SiGe5 (P21/m)

SiGe5 was derived from SnGe5 (P21/m; itself made from Ge by substitution) by replacing Sn by Si.

Method
r2SCAN: meta-GGA DFT (VASP), gave the structure
HSE06: hybrid DFT (VASP), at the r2SCAN geometry
PBEsol: plane-wave DFT (GPAW), relaxed for itself
MACE-MPA-0: machine-learned potential, relaxed for itself

Computing times, on virtual CPUs of a shared Intel Xeon server
Method | k-points | One run
r2SCAN (VASP) | 4×7×3 | not given
r2SCAN (GPAW) | 4×7×3 | 9.9 min on 8 CPUs
PBEsol (GPAW) | 4×7×3 | 4.6 min on 2 CPUs
TM (VASP) | 4×7×3 | not given
HSE06 (VASP) | 2×4×2 | not given
MACE-MPA-0 | n/a | under 1 s on 1 CPU
One run is the wall time to compute the 12-atom cell from scratch, at fixed geometry with those k-points, plus any analysis of its bands, orbitals and charges, which differs between methods.

Properties
Band gap (eV): r2SCAN gives 0.49, HSE06 gives 0.91, PBEsol gives 0.16
Formation energy (eV/atom): r2SCAN gives 0.008, PBEsol gives 0.011, MACE-MPA-0 gives 0.006
Volume per atom (Å³): r2SCAN gives 22.26, PBEsol gives 22.43, MACE-MPA-0 gives 22.76
Bulk modulus (GPa): MACE-MPA-0 gives 76
Harmonic-mean electron mass (m_e): r2SCAN gives 0.115
Harmonic-mean hole mass (m_e): r2SCAN gives 0.09

In r2SCAN the gap is indirect; the valence edge is mainly Ge p; the conduction edge is mainly Ge s.

Stability
At 0 K, MACE-MPA-0 finds no imaginary vibration in a supercell of 48 atoms.

Structure
The crystal is monoclinic (P21/m). Its primitive cell in extended XYZ format, in Å:
12
Lattice="0 6.8887 0.0081 3.981 0 0 0 0.0066 -9.7419" pbc="T T T"
Ge 0.995 5.205 -6.112
Ge 0.995 2.869 -6.885
Ge 2.986 1.688 -6.08
Ge 2.986 1.69 -3.622
Ge 0.995 0.568 -0.429
Ge 2.986 6.327 -9.305
Ge 0.995 5.207 -3.654
Ge 2.986 4.026 -2.849
Ge 2.986 4.024 -0.4
Ge 0.995 2.871 -9.334
Si 2.986 6.321 -6.904
Si 0.995 0.574 -2.829

Si has 4 Ge at 2.40 to 2.42 Å.